Si4GeSn3 (Cmm2)

The starting structure is that of GeSi7 (P-43m), with 3/7 of the Si replaced by Sn in one ordered arrangement.

Method
Structure relaxed by r2SCAN in the program VASP. Relaxed separately: the machine-learned potential PET-OMAD-S.

Computing times, on virtual CPUs of a shared server
Method | k-points | One run
r2SCAN (VASP) | 6×6×6 | not given
r2SCAN (GPAW) | 6×6×6 | 2.2 min on 8 CPUs
revTPSS (VASP) | 6×6×6 | not given
PET-OMAD-S | n/a | under 1 s on 1 CPU
One run is the wall time to compute the 8-atom cell from scratch, at fixed geometry with those k-points, plus any analysis of its bands, orbitals and charges, which differs between methods.

The density of states is a broadened average over interpolated bands, and can be 20% or more from the value at the Fermi level itself.

Properties
Property | Method and value
Formation energy (eV/atom) | r2SCAN gives 0.143, PET-OMAD-S gives 0.120
Volume per atom (Å³) | r2SCAN gives 25.49, PET-OMAD-S gives 25.26
Bulk modulus (GPa) | PET-OMAD-S gives 62
Density of states at E_F (states/eV per atom) | r2SCAN gives 0.02

It has no band gap in r2SCAN.

Stability
At 0 K, PET-OMAD-S finds no imaginary vibration in a supercell of 64 atoms. In r2SCAN it is unstable against its elements.

Structure
The crystal is orthorhombic (Cmm2). Its primitive cell in fractional coordinates:
a, b, c = 5.863, 5.863, 5.931 Å; α, β, γ = 90°, 90°, 90.75°
Si 0.7594 0.2406 0.2621
Si 0 0.5 0.4775
Si 0.5 0 0.4775
Si 0.2406 0.7594 0.2621
Ge 0 0 0.0236
Sn 0.5 0.5 0.0264
Sn 0.2433 0.2433 0.7353
Sn 0.7567 0.7567 0.7353